Cd2MgS2Te (Imm2)

Cd2MgS2Te was modelled from Cd2ZnS2Te (Imm2; itself made from CdS by substitution) by replacing Zn by Mg.

Our DFT code relaxed the cell in r2SCAN, with our DFT code's soft PAW datasets, plane waves to 500 eV, Gaussian smearing of 0.02 eV. A copy was also relaxed with the hybrid HSE06 (our DFT code).

Computing times, on virtual CPUs of a shared AMD EPYC server
Method | k-points | One run
r2SCAN (our DFT code) | 7×7×7 | 2 min on 1 CPU
SCAN0 (VASP) | 4×4×4 | not given
HSE06 (our DFT code) | 4×4×4 | 62 s on 2 CPUs
One run is the wall time to compute the 6-atom cell from scratch, at fixed geometry with those k-points, plus any analysis of its bands, orbitals and charges, which differs between methods. Semilocal runs correct the energies, forces and stresses of HSE06 (our DFT code) for a coarse k-mesh, and a single run's time leaves them out.

Spin-orbit coupling is left out of the properties listed below, though the crystal holds Te. The formation energy's elemental references include the S8 molecule. For the thermal conductivity, force constants were fitted to randomly displaced supercells, with k-meshes of their own, for the phonons' Boltzmann equation with three-phonon, four-phonon and isotope scattering. The crystal is perfect, ordered and at its 0 K volume, and conduction and scattering by electrons are left out. With r2SCAN or PBEsol, half of about 90 measured crystals came within a fifth and nine in ten within a factor of 2, not counting the softest and most anharmonic, for which no value is given. A random alloy can conduct several times less than an ordered one, and tens of times less if its masses differ widely. A learned potential lacks long-range dipole forces, and is typically 10 to 25% from DFT. The HSE06 k-mesh is coarse, which can put its gap about 0.05 eV off.

The crystal is orthorhombic (Imm2). Its primitive cell in POSCAR format:
Cd2MgS2Te
1.0
0 -4.3109 0
-4.2988 0 0
2.1494 -2.1554 -8.9523
S Mg Cd Te
2 1 2 1
Direct
0.742 0.758 0.516
0.086 0.414 0.8281
0.016 0.984 0.9679
0.3211 0.6789 0.3578
0.6647 0.3353 0.6705
0.4202 0.0798 0.1596

At 0 K, r2SCAN finds no imaginary vibration at the zone centre.

Property | Method and value
Band gap (eV) | r2SCAN gives 1.36, HSE06 gives 1.73
Formation energy (eV/atom) | r2SCAN gives −0.927, HSE06 gives −0.894
Volume per atom (Å³) | r2SCAN gives 27.65, HSE06 gives 27.71
Mean lattice thermal conductivity at 300 K (W/(m K)) | r2SCAN gives 6.25

In r2SCAN the gap is indirect; the valence edge is mainly Te p. vdW-DF2 typically makes a semiconductor's gap 1.0 eV too narrow. VdW-DF2 in the program VASP disagrees on the band gap, giving 0.45 eV. SCAN0 typically makes a semiconductor's gap 0.7 eV too wide. The hybrid SCAN0 in the program VASP disagrees on the band gap, giving 2.57 eV.